Relaxed structures: MgCdS2

In MgCdS2, a fraction x of the S atoms was replaced by Se. Every composition used one cell of 12 atoms with 6 of these sites, and the atoms and the lattice relaxed.

MgCdS2 (P3m1), relaxed in LAK (VASP):
{"group": "P3m1", "cell": {"a": 4.12, "c": 6.707}, "sites": [["Cd", "1c", "2/3", "1/3", 0.0036], ["Mg", "1a", 0, 0, 0.4975], ["S", "1a", 0, 0, 0.8631], ["S", "1c", "2/3", "1/3", 0.3897]]}

Mg3Cd3SeS5 (P31m), relaxed in LAK (VASP):
{"group": "P31m", "cell": {"a": 7.188, "c": 6.765}, "sites": [["Cd", "3c", 0, 0.3433, 0.0073], ["Mg", "1a", 0, 0, 0.481], ["Mg", "2b", "1/3", "2/3", 0.5003], ["S", "2b", "1/3", "2/3", 0.863], ["S", "3c", 0, 0.3366, 0.3901], ["Se", "1a", 0, 0, 0.8624]]}

Mg3Cd3Se4S2 (Cm), relaxed in LAK (VASP):
{"group": "Cm", "cell": {"a": 7.361, "b": 12.76, "c": 6.932, "beta": 90.03}, "sites": [["Cd", "2a", 0.4916, 0.5, 0.9858], ["Cd", "4b", 0.0054, 0.3375, 0.0006], ["Mg", "2a", 0.1777, 0.5, 0.4905], ["Mg", "4b", 0.16, 0.1607, 0.5086], ["S", "2a", 0.1709, 0.5, 0.1358], ["S", "2a", 0.4961, 0.5, 0.6108], ["Se", "4b", 0.0012, 0.3349, 0.6121], ["Se", "4b", 0.1653, 0.1646, 0.1362]]}

Mg3Cd3Se5S (P31m), relaxed in LAK (VASP):
{"group": "P31m", "cell": {"a": 7.42, "c": 6.996}, "sites": [["Cd", "1a", 0, 0, 0.9832], ["Cd", "2b", "1/3", "2/3", 0.9966], ["Mg", "3c", 0, 0.6787, 0.5062], ["S", "1a", 0, 0, 0.611], ["Se", "2b", "1/3", "2/3", 0.6115], ["Se", "3c", 0, 0.6703, 0.1364]]}

MgCdSe2 (P3m1), relaxed in LAK (VASP):
{"group": "P3m1", "cell": {"a": 4.324, "c": 7.043}, "sites": [["Cd", "1c", "2/3", "1/3", 0.0042], ["Mg", "1a", 0, 0, 0.4973], ["Se", "1a", 0, 0, 0.8646], ["Se", "1c", "2/3", "1/3", 0.3879]]}
